Relaxed structures: Ni2CuAl

Films of Ni2CuAl with (110) faces were cut to different thicknesses. Each has the bulk's composition, and bare surfaces. Indices refer to the conventional cell of the ordered crystal (Pmmm). On the tetragonal axes of the simpler crystal in which Al and Cu aren't told apart, (110) is of the type {101}. The in-plane lattice was held at the bulk's, and all atoms relaxed.

Ni2CuAl (Pmmm), relaxed in PBEsol (VASP):
{"group": "Pmmm", "cell": {"a": 2.683, "b": 3.196, "c": 5.236}, "sites": [["Al", "1h", 0.5, 0.5, 0.5], ["Cu", "1f", 0.5, 0.5, 0], ["Ni", "2q", 0, 0, 0.249]]}

Ni2CuAl (Pmmm), relaxed in optPBE-vdW (VASP):
{"group": "Pmmm", "cell": {"a": 2.726, "b": 3.248, "c": 5.331}, "sites": [["Al", "1h", 0.5, 0.5, 0.5], ["Cu", "1f", 0.5, 0.5, 0], ["Ni", "2q", 0, 0, 0.252]]}

The (110) surface of Ni2CuAl (Pmmm), 4.1 Å film, relaxed in r2SCAN (VASP):
8
Lattice="5.2818 0 0 0 4.1568 0 0 0 15.0547" pbc="T T F"
Al 2.641 0.516 6.343
Cu 0 0.513 6.405
Ni 1.354 2.596 6.673
Ni 3.928 2.596 6.673
Ni 1.354 0.547 8.382
Ni 3.928 0.547 8.382
Cu 0 2.629 8.65
Al 2.641 2.627 8.712

The (110) surface of Ni2CuAl (Pmmm), 4.1 Å film, relaxed in PBEsol (VASP):
8
Lattice="5.2359 0 0 0 4.1729 0 0 0 15.0547" pbc="T T F"
Al 2.618 0.527 6.327
Cu 0 0.526 6.394
Ni 1.337 2.614 6.68
Ni 3.899 2.614 6.68
Ni 1.337 0.541 8.375
Ni 3.899 0.541 8.375
Cu 0 2.629 8.66
Al 2.618 2.628 8.728

The (110) surface of Ni2CuAl (Pmmm), 4.1 Å film, relaxed in optPBE-vdW (VASP):
8
Lattice="5.3314 0 0 0 4.2407 0 0 0 15.0547" pbc="T T F"
Al 2.666 0.493 6.314
Cu 0 0.488 6.367
Ni 1.376 2.618 6.659
Ni 3.956 2.618 6.659
Ni 1.376 0.588 8.396
Ni 3.956 0.588 8.396
Cu 0 2.718 8.688
Al 2.666 2.712 8.741

The (110) surface of Ni2CuAl (Pmmm), 6.2 Å film, relaxed in r2SCAN (VASP):
12
Lattice="5.2818 0 0 0 4.1568 0 0 0 17.1094" pbc="T T F"
Al 2.641 0.492 6.42
Cu 0 0.471 6.515
Ni 1.346 2.559 6.581
Ni 3.936 2.559 6.581
Ni 1.332 0.709 8.555
Ni 3.95 0.709 8.555
Cu 0 2.788 8.555
Al 2.641 2.788 8.555
Ni 1.346 3.017 10.529
Ni 3.936 3.017 10.529
Cu 0 0.947 10.594
Al 2.641 0.927 10.69

The (110) surface of Ni2CuAl (Pmmm), 6.2 Å film, relaxed in PBEsol (VASP):
12
Lattice="5.2359 0 0 0 4.1729 0 0 0 17.1094" pbc="T T F"
Al 2.618 0.405 6.4
Cu 0 0.376 6.518
Ni 1.328 2.474 6.58
Ni 3.908 2.474 6.58
Ni 1.32 0.712 8.555
Ni 3.915 0.712 8.555
Cu 0 2.798 8.555
Al 2.618 2.798 8.555
Ni 1.328 3.123 10.53
Ni 3.908 3.123 10.53
Cu 0 1.048 10.591
Al 2.618 1.019 10.709

The (110) surface of Ni2CuAl (Pmmm), 6.2 Å film, relaxed in optPBE-vdW (VASP):
12
Lattice="5.3314 0 0 0 4.2407 0 0 0 17.1094" pbc="T T F"
Al 2.666 0.442 6.372
Cu 0 0.421 6.467
Ni 1.372 2.55 6.544
Ni 3.96 2.55 6.544
Ni 1.354 0.724 8.555
Ni 3.978 0.724 8.555
Cu 0 2.844 8.555
Al 2.666 2.844 8.555
Cu 0 1.027 10.643
Ni 1.372 3.138 10.565
Ni 3.96 3.138 10.565
Al 2.666 1.005 10.738

The (110) surface of Ni2CuAl (Pmmm), 8.2 Å film, relaxed in r2SCAN (VASP):
16
Lattice="5.2818 0 0 0 4.1568 0 0 0 19.1641" pbc="T T F"
Cu 0 0.619 6.408
Al 2.641 0.633 6.36
Ni 1.34 2.712 6.646
Ni 3.942 2.712 6.646
Ni 1.32 0.84 8.461
Ni 3.962 0.84 8.461
Al 2.641 2.935 8.638
Cu 0 2.93 8.652
Cu 0 0.922 10.513
Al 2.641 0.917 10.526
Ni 1.32 3.011 10.703
Ni 3.962 3.011 10.703
Ni 1.34 1.14 12.518
Ni 3.942 1.14 12.518
Cu 0 3.233 12.756
Al 2.641 3.218 12.804

The (110) surface of Ni2CuAl (Pmmm), 8.2 Å film, relaxed in PBEsol (VASP):
16
Lattice="5.2359 0 0 0 4.1729 0 0 0 19.1641" pbc="T T F"
Al 2.618 0.511 6.349
Cu 0 0.486 6.416
Ni 1.321 2.595 6.636
Ni 3.915 2.595 6.636
Ni 1.305 0.818 8.463
Ni 3.93 0.818 8.463
Cu 0 2.921 8.643
Al 2.618 2.926 8.63
Cu 0 0.946 10.521
Al 2.618 0.941 10.534
Ni 1.305 3.049 10.701
Ni 3.93 3.049 10.701
Ni 1.321 1.272 12.528
Ni 3.915 1.272 12.528
Cu 0 3.381 12.748
Al 2.618 3.356 12.815

The (110) surface of Ni2CuAl (Pmmm), 8.2 Å film, relaxed in optPBE-vdW (VASP):
16
Lattice="5.3314 0 0 0 4.2407 0 0 0 19.1641" pbc="T T F"
Al 2.666 0.51 6.301
Cu 0 0.487 6.356
Ni 1.368 2.629 6.583
Ni 3.964 2.629 6.583
Ni 1.341 0.824 8.453
Ni 3.99 0.824 8.453
Cu 0 2.96 8.617
Al 2.666 2.967 8.615
Cu 0 0.97 10.547
Al 2.666 0.962 10.549
Ni 1.341 3.105 10.711
Ni 3.99 3.105 10.711
Ni 1.368 1.301 12.581
Ni 3.964 1.301 12.581
Cu 0 3.442 12.809
Al 2.666 3.419 12.863

The (110) surface of Ni2CuAl (Pmmm), 10.3 Å film, relaxed in r2SCAN (VASP):
20
Lattice="5.2818 0 0 0 4.1568 0 0 0 21.2188" pbc="T T F"
Al 2.641 0.542 6.396
Cu 0 0.517 6.491
Ni 1.347 2.608 6.596
Ni 3.935 2.608 6.596
Ni 1.323 0.808 8.541
Ni 3.959 0.808 8.541
Cu 0 2.891 8.568
Al 2.641 2.904 8.574
Cu 0 1.064 10.609
Al 2.641 1.064 10.609
Ni 1.313 3.142 10.609
Ni 3.968 3.142 10.609
Al 2.641 3.38 12.645
Ni 1.323 1.32 12.678
Ni 3.959 1.32 12.678
Cu 0 3.394 12.651
Ni 1.347 3.676 14.622
Ni 3.935 3.676 14.622
Cu 0 1.61 14.728
Al 2.641 1.586 14.822

The (110) surface of Ni2CuAl (Pmmm), 10.3 Å film, relaxed in PBEsol (VASP):
20
Lattice="5.2359 0 0 0 4.1729 0 0 0 21.2188" pbc="T T F"
Al 2.618 0.377 6.377
Cu 0 0.343 6.494
Ni 1.326 2.446 6.596
Ni 3.91 2.446 6.596
Ni 1.309 0.728 8.539
Ni 3.927 0.728 8.539
Cu 0 2.82 8.572
Al 2.618 2.837 8.568
Cu 0 1.068 10.609
Al 2.618 1.068 10.609
Ni 1.301 3.155 10.609
Ni 3.935 3.155 10.609
Cu 0 3.489 12.647
Ni 1.309 1.408 12.68
Ni 3.927 1.408 12.68
Al 2.618 3.472 12.651
Ni 1.326 3.863 14.623
Ni 3.91 3.863 14.623
Cu 0 1.793 14.725
Al 2.618 1.759 14.842

The (110) surface of Ni2CuAl (Pmmm), 10.3 Å film, relaxed in optPBE-vdW (VASP):
20
Lattice="5.3314 0 0 0 4.2407 0 0 0 21.2188" pbc="T T F"
Al 2.666 0.417 6.31
Cu 0 0.389 6.408
Ni 1.371 2.523 6.528
Ni 3.96 2.523 6.528
Ni 1.345 0.756 8.505
Ni 3.986 0.756 8.505
Cu 0 2.883 8.535
Al 2.666 2.898 8.538
Cu 0 1.085 10.609
Al 2.666 1.085 10.609
Ni 1.338 3.206 10.609
Ni 3.993 3.206 10.609
Ni 1.345 1.415 12.714
Ni 3.986 1.415 12.714
Cu 0 3.528 12.684
Al 2.666 3.513 12.681
Ni 1.371 3.889 14.691
Ni 3.96 3.889 14.691
Cu 0 1.782 14.811
Al 2.666 1.754 14.909
